Relaxed structures: Al2Cu

The amount of Zn in Al2Cu was varied, by putting it in place of one Al atom in cells of 27, 12 and 6 atoms. In each cell the atoms and the lattice relaxed.

Al2Cu (P-3m1), relaxed in LDA (VASP):
{"group": "P-3m1", "cell": {"a": 2.832, "c": 6.058}, "sites": [["Al", "2d", "1/3", "2/3", 0.6846], ["Cu", "1a", 0, 0, 0]]}

Al2Cu (P-3m1), relaxed in MS2 (GPAW):
{"group": "P-3m1", "cell": {"a": 2.851, "c": 6.129}, "sites": [["Al", "2d", "1/3", "2/3", 0.6836], ["Cu", "1a", 0, 0, 0]]}

Al2Cu (P-3m1), relaxed in AM05 (SIESTA):
{"group": "P-3m1", "cell": {"a": 2.8, "c": 6.258}, "sites": [["Al", "2d", "1/3", "2/3", 0.6819], ["Cu", "1a", 0, 0, 0]]}

Zn substituting for Al in Al2Cu (P-3m1), 5.56% Zn, relaxed in r2SCAN (VASP):
{"group": "R3m", "cell": {"a": 8.464, "c": 18.548}, "sites": [["Al", "3a", 0, 0, 0.1162], ["Al", "3a", 0, 0, 0.7829], ["Al", "9b", 0.2217, 0.1109, 0.3282], ["Al", "9b", 0.222, 0.111, 0.6615], ["Al", "9b", 0.2221, 0.4443, 0.6618], ["Al", "18c", 0.0002, 0.332, 0.4497], ["Cu", "9b", 0.1107, 0.5553, 0.2226], ["Cu", "9b", 0.1109, 0.5554, 0.8888], ["Cu", "9b", 0.1111, 0.2221, 0.8888], ["Zn", "3a", 0, 0, 0.448]]}

Zn substituting for Al in Al2Cu (P-3m1), 5.56% Zn, relaxed in PBEsol (GPAW):
{"group": "R3m", "cell": {"a": 8.528, "c": 18.467}, "sites": [["Al", "3a", 0, 0, 0.4501], ["Al", "3a", 0, 0, 0.7831], ["Al", "9b", 0.2215, 0.1108, 0.9946], ["Al", "9b", 0.222, 0.111, 0.3278], ["Al", "9b", 0.222, 0.4441, 0.3279], ["Al", "18c", 0.0002, 0.3317, 0.1168], ["Cu", "9b", 0.1105, 0.2211, 0.2225], ["Cu", "9b", 0.1109, 0.5554, 0.2222], ["Cu", "9b", 0.111, 0.2219, 0.8888], ["Zn", "3a", 0, 0, 0.1149]]}

Zn substituting for Al in Al2Cu (P-3m1), 5.56% Zn, relaxed in LDA (VASP):
{"group": "R3m", "cell": {"a": 8.462, "c": 18.22}, "sites": [["Al", "3a", 0, 0, 0.1168], ["Al", "3a", 0, 0, 0.7839], ["Al", "9b", 0.2215, 0.1107, 0.3276], ["Al", "9b", 0.222, 0.4439, 0.6607], ["Al", "9b", 0.222, 0.111, 0.6608], ["Al", "18c", 0.0002, 0.3315, 0.4506], ["Cu", "9b", 0.1102, 0.2204, 0.5558], ["Cu", "9b", 0.1107, 0.5554, 0.5555], ["Cu", "9b", 0.1109, 0.2217, 0.2222], ["Zn", "3a", 0, 0, 0.4483]]}

Zn substituting for Al in Al2Cu (P-3m1), 5.56% Zn, relaxed in AM05 (SIESTA):
{"group": "R3m", "cell": {"a": 8.377, "c": 18.774}, "sites": [["Al", "3a", 0, 0, 0.1158], ["Al", "3a", 0, 0, 0.7827], ["Al", "9b", 0.2216, 0.1108, 0.3287], ["Al", "9b", 0.222, 0.444, 0.6617], ["Al", "9b", 0.222, 0.111, 0.6616], ["Al", "18c", 0.0018, 0.3351, 0.1162], ["Cu", "9b", 0.1104, 0.2207, 0.5555], ["Cu", "9b", 0.1108, 0.2217, 0.2223], ["Cu", "9b", 0.1111, 0.5556, 0.5555], ["Zn", "3a", 0, 0, 0.4481]]}

Zn substituting for Al in Al2Cu (P-3m1), 12.5% Zn, relaxed in r2SCAN (VASP):
{"group": "P3m1", "cell": {"a": 5.608, "c": 6.221}, "sites": [["Al", "1c", "2/3", "1/3", 0.3168], ["Al", "3d", 0.1665, 0.3329, 0.3178], ["Al", "3d", 0.5002, 0.0004, 0.6833], ["Cu", "1b", "1/3", "2/3", 0.9994], ["Cu", "3d", 0.3334, 0.1667, 0.0009], ["Zn", "1a", 0, 0, 0.6778]]}

Zn substituting for Al in Al2Cu (P-3m1), 12.5% Zn, relaxed in PBEsol (GPAW):
{"group": "P3m1", "cell": {"a": 5.656, "c": 6.178}, "sites": [["Al", "1c", "2/3", "1/3", 0.3147], ["Al", "3d", 0.1664, 0.3329, 0.3174], ["Al", "3d", 0.5002, 0.0004, 0.6845], ["Cu", "1b", "1/3", "2/3", 0.9998], ["Cu", "3d", 0.3313, 0.1657, 0.0004], ["Zn", "1a", 0, 0, 0.6786]]}

Zn substituting for Al in Al2Cu (P-3m1), 12.5% Zn, relaxed in LDA (VASP):
{"group": "P3m1", "cell": {"a": 5.617, "c": 6.083}, "sites": [["Al", "1c", "2/3", "1/3", 0.3127], ["Al", "3d", 0.1664, 0.3329, 0.3168], ["Al", "3d", 0.5003, 0.0006, 0.6858], ["Cu", "1b", "1/3", "2/3", 0.9999], ["Cu", "3d", 0.3297, 0.1649, 0.0003], ["Zn", "1a", 0, 0, 0.6786]]}

Zn substituting for Al in Al2Cu (P-3m1), 12.5% Zn, relaxed in AM05 (SIESTA):
{"group": "P3m1", "cell": {"a": 5.57, "c": 6.248}, "sites": [["Al", "1c", "2/3", "1/3", 0.3161], ["Al", "3d", 0.1663, 0.3325, 0.3197], ["Al", "3d", 0.5, 0.0001, 0.6828], ["Cu", "1b", "1/3", "2/3", 0.0005], ["Cu", "3d", 0.3309, 0.1655, 0.9996], ["Zn", "1a", 0, 0, 0.6773]]}

Zn substituting for Al in Al2Cu (P-3m1), 25% Zn, relaxed in r2SCAN (VASP):
6
Lattice="1.3939 -2.4143 0 1.3939 2.4143 0 0 0 12.4518" pbc="T T T"
Cu 0 0 0.006
Al 1.394 -0.805 2.01
Zn 1.394 0.805 4.224
Cu 0 0 6.229
Al 1.394 -0.805 8.191
Al 1.394 0.805 10.47

Zn substituting for Al in Al2Cu (P-3m1), 25% Zn, relaxed in PBEsol (GPAW):
6
Lattice="1.4001 -2.425 0 1.4001 2.425 0 0 0 12.4121" pbc="T T T"
Cu 0 0 0.012
Al 1.4 -0.808 2.01
Zn 1.4 0.808 4.214
Cu 0 0 6.197
Al 1.4 -0.808 8.154
Al 1.4 0.808 10.444

Zn substituting for Al in Al2Cu (P-3m1), 25% Zn, relaxed in LDA (VASP):
6
Lattice="1.3878 -2.4037 0 1.3878 2.4037 0 0 0 12.2436" pbc="T T T"
Cu 0 0 0.017
Al 1.388 -0.801 1.983
Zn 1.388 0.801 4.159
Cu 0 0 6.107
Al 1.388 -0.801 8.032
Al 1.388 0.801 10.311

Zn substituting for Al in Al2Cu (P-3m1), 25% Zn, relaxed in MS2 (GPAW):
6
Lattice="1.3985 -2.4222 0 1.3985 2.4222 0 0 0 12.3873" pbc="T T T"
Cu 0 0 0.013
Al 1.398 -0.807 2.007
Zn 1.398 0.807 4.209
Cu 0 0 6.181
Al 1.398 -0.807 8.134
Al 1.398 0.807 10.425

Zn substituting for Al in Al2Cu (P-3m1), 25% Zn, relaxed in AM05 (SIESTA):
6
Lattice="1.3818 -2.3933 0 1.3818 2.3933 0 0 0 12.5169" pbc="T T T"
Cu 0 0 0.014
Al 1.382 -0.798 2.04
Zn 1.382 0.798 4.248
Cu 0 0 6.24
Al 1.382 -0.798 8.229
Al 1.382 0.798 10.522
